Relaxed structures: Pt3PdGe2Si2

The amount of Al in Pt3PdGe2Si2 was varied, by putting it in place of one Ge atom (next to 2 Ge, 2 Pd and 4 Pt) in cells of 32 and 16 atoms. In each cell the atoms and the lattice relaxed.

Pt3PdGe2Si2 (Pm), relaxed in PBEsol (CP2K):
{"group": "Pm", "cell": {"a": 5.662, "b": 3.654, "c": 6.083, "beta": 90.03}, "sites": [["Ge", "1a", 0.1851, 0, 0.5877], ["Ge", "1b", 0.8149, 0.5, 0.41], ["Pd", "1a", 0.4988, 0, 0.2957], ["Pt", "1a", 0.0055, 0, 0.1817], ["Pt", "1b", 0.5032, 0.5, 0.7066], ["Pt", "1b", 0.995, 0.5, 0.8187], ["Si", "1a", 0.6859, 0, 0.9161], ["Si", "1b", 0.3116, 0.5, 0.0834]]}

Al substituting for Ge (next to 2 Ge, 2 Pd and 4 Pt) in Pt3PdGe2Si2 (Pm), 12.5% Al, relaxed in r2SCAN (VASP):
32
Lattice="-6.0993 -5.6594 0 -6.1317 5.6689 0 0.0162 -5.6642 -7.2316" pbc="T T T"
Pd -4.296 -8.508 -7.224
Pt -4.968 -5.648 -7.22
Ge -3.559 -6.707 -5.408
Pt -7.23 -5.667 -5.418
Si -11.74 -3.879 -5.408
Si -5.625 -3.884 -5.44
Pt -7.899 -2.794 -5.435
Pt -1.784 -2.798 -5.413
Ge -3.576 -1.043 -5.439
Pt -7.246 -0.003 -5.43
Si -6.569 -7.438 -3.613
Pt -4.963 -5.644 -3.614
Ge -8.648 -4.608 -3.61
Ge -2.546 -4.641 -3.596
Pd -10.414 -2.84 -3.586
Pd -4.312 -2.844 -3.624
Si -6.619 -1.776 -3.61
Pt -4.984 0.016 -3.627
Pt -7.22 -5.672 -1.808
Si -5.599 -3.913 -1.808
Pt -7.916 -2.809 -1.808
Pt -1.778 -2.79 -1.808
Al -9.675 -1.002 -1.808
Ge -3.583 -1.041 -1.808
Pt -7.233 -0.023 -1.808
Si -5.631 1.773 -1.808
Si -6.619 -1.776 -0.006
Pt -11.094 0.025 -0.002
Ge -8.678 1.028 -0.019
Ge -2.549 1.052 -0.005
Pd -4.315 2.82 -0.029
Si -6.601 3.89 -0.002

Al substituting for Ge (next to 2 Ge, 2 Pd and 4 Pt) in Pt3PdGe2Si2 (Pm), 12.5% Al, relaxed in LDA (VASP):
32
Lattice="-6.0193 -5.6018 0 -6.0529 5.6131 0 0.0168 -5.6074 -7.19" pbc="T T T"
Pd -4.216 -8.403 -7.182
Pt -4.909 -5.576 -7.179
Ge -3.524 -6.64 -5.377
Pt -7.129 -5.624 -5.388
Si -11.57 -3.828 -5.381
Si -5.533 -3.834 -5.404
Pt -7.821 -2.785 -5.403
Pt -1.785 -2.791 -5.382
Ge -3.541 -1.032 -5.408
Pt -7.146 -0.016 -5.397
Si -6.491 -7.372 -3.594
Pt -4.907 -5.568 -3.595
Ge -8.53 -4.565 -3.591
Ge -2.508 -4.596 -3.575
Pd -10.259 -2.794 -3.576
Pd -4.233 -2.796 -3.603
Si -6.54 -1.766 -3.591
Pt -4.925 0.032 -3.606
Pt -7.119 -5.628 -1.797
Si -5.509 -3.858 -1.797
Pt -7.83 -2.795 -1.797
Pt -1.777 -2.78 -1.797
Al -9.566 -0.998 -1.797
Ge -3.548 -1.032 -1.797
Pt -7.13 -0.031 -1.797
Si -5.536 1.768 -1.797
Si -6.54 -1.766 -0.004
Pt -10.96 0.045 0
Ge -8.561 1.017 -0.02
Ge -2.511 1.037 -0.004
Pd -4.24 2.808 -0.019
Si -6.525 3.843 -0.001

Al substituting for Ge (next to 2 Ge, 2 Pd and 4 Pt) in Pt3PdGe2Si2 (Pm), 12.5% Al, relaxed in PBEsol (CP2K):
32
Lattice="-6.0712 -5.6519 0 -6.0968 5.6543 0 0.0128 -5.6531 -7.2832" pbc="T T T"
Pd -4.265 -8.479 -7.274
Pt -4.966 -5.62 -7.272
Pt -7.179 -5.678 -5.456
Si -5.571 -3.881 -5.477
Pt -7.865 -2.809 -5.476
Ge -3.585 -1.05 -5.477
Pt -7.192 -0.025 -5.469
Ge -3.572 -6.704 -5.448
Si -11.655 -3.879 -5.448
Pt -1.781 -2.81 -5.449
Pd -4.278 -2.826 -3.65
Pt -4.978 0.033 -3.652
Si -6.56 -7.427 -3.638
Pt -4.96 -5.616 -3.636
Ge -8.587 -4.602 -3.639
Ge -2.517 -4.633 -3.621
Pd -10.35 -2.822 -3.611
Si -6.604 -1.777 -3.64
Pt -7.172 -5.682 -1.821
Si -5.553 -3.9 -1.821
Pt -7.88 -2.817 -1.821
Pt -1.778 -2.801 -1.821
Al -9.653 -1.018 -1.821
Ge -3.592 -1.048 -1.821
Pt -7.183 -0.044 -1.821
Si -5.579 1.764 -1.821
Si -6.604 -1.777 -0.002
Pt -11.056 0.039 -0.006
Ge -8.614 1.021 -0.02
Ge -2.516 1.05 -0.003
Pd -4.279 2.83 -0.031
Si -6.586 3.88 -0.004

Al substituting for Ge (next to 2 Ge, 2 Pd and 4 Pt) in Pt3PdGe2Si2 (Pm), 25% Al, relaxed in r2SCAN (VASP):
16
Lattice="0.0181 -5.6395 -3.6156 -0.0181 5.6395 -3.6156 6.1115 -0.0068 3.6156" pbc="T T T"
Si 0.474 1.792 -5.423
Pd 1.82 -2.829 -3.596
Pt 1.134 0.014 -3.63
Ge 3.549 1.014 -3.611
Pd 1.802 2.81 -3.635
Pt 4.312 -2.814 -1.808
Al 2.544 -1.006 -1.808
Pt 4.977 -0.026 -1.808
Si 0.506 1.736 -1.808
Pt 4.308 2.856 -1.808
Ge 2.518 4.59 -1.808
Si 5.624 -1.781 -0.016
Pt 1.134 0.014 0.014
Ge 3.549 1.014 -0.005
Si 5.606 3.859 0.016
Pt 4.999 -0.018 1.808

Al substituting for Ge (next to 2 Ge, 2 Pd and 4 Pt) in Pt3PdGe2Si2 (Pm), 25% Al, relaxed in LDA (VASP):
16
Lattice="0.0183 -5.5804 -3.5982 -0.0183 5.5804 -3.5982 6.034 -0.0072 3.5982" pbc="T T T"
Si 0.49 1.783 -5.397
Pd 1.816 -2.783 -3.587
Pt 1.111 0.03 -3.614
Ge 3.511 1 -3.592
Pd 1.798 2.797 -3.61
Pt 4.238 -2.801 -1.799
Al 2.495 -1.002 -1.799
Pt 4.921 -0.037 -1.799
Si 0.515 1.731 -1.799
Pt 4.234 2.806 -1.799
Ge 2.474 4.543 -1.799
Si 5.544 -1.771 -0.015
Pt 1.111 0.03 0.016
Ge 3.511 1 -0.006
Si 5.525 3.809 0.015
Pt 4.942 -0.032 1.799

Al substituting for Ge (next to 2 Ge, 2 Pd and 4 Pt) in Pt3PdGe2Si2 (Pm), 25% Al, relaxed in PBEsol (CP2K):
16
Lattice="0.0155 -5.6233 -3.6427 -0.0155 5.6233 -3.6427 6.0784 -0.0041 3.6427" pbc="T T T"
Si 0.497 1.78 -5.464
Pt 1.108 0.034 -3.651
Pd 1.807 2.821 -3.666
Pd 1.823 -2.802 -3.619
Ge 3.549 1.012 -3.635
Pt 4.284 -2.815 -1.821
Al 2.504 -1.013 -1.821
Pt 4.964 -0.043 -1.821
Si 0.528 1.742 -1.821
Pt 4.28 2.834 -1.821
Ge 2.478 4.573 -1.821
Si 5.573 -1.774 -0.011
Pt 1.108 0.034 0.008
Ge 3.549 1.012 -0.008
Si 5.558 3.849 0.011
Pt 4.986 -0.03 1.821
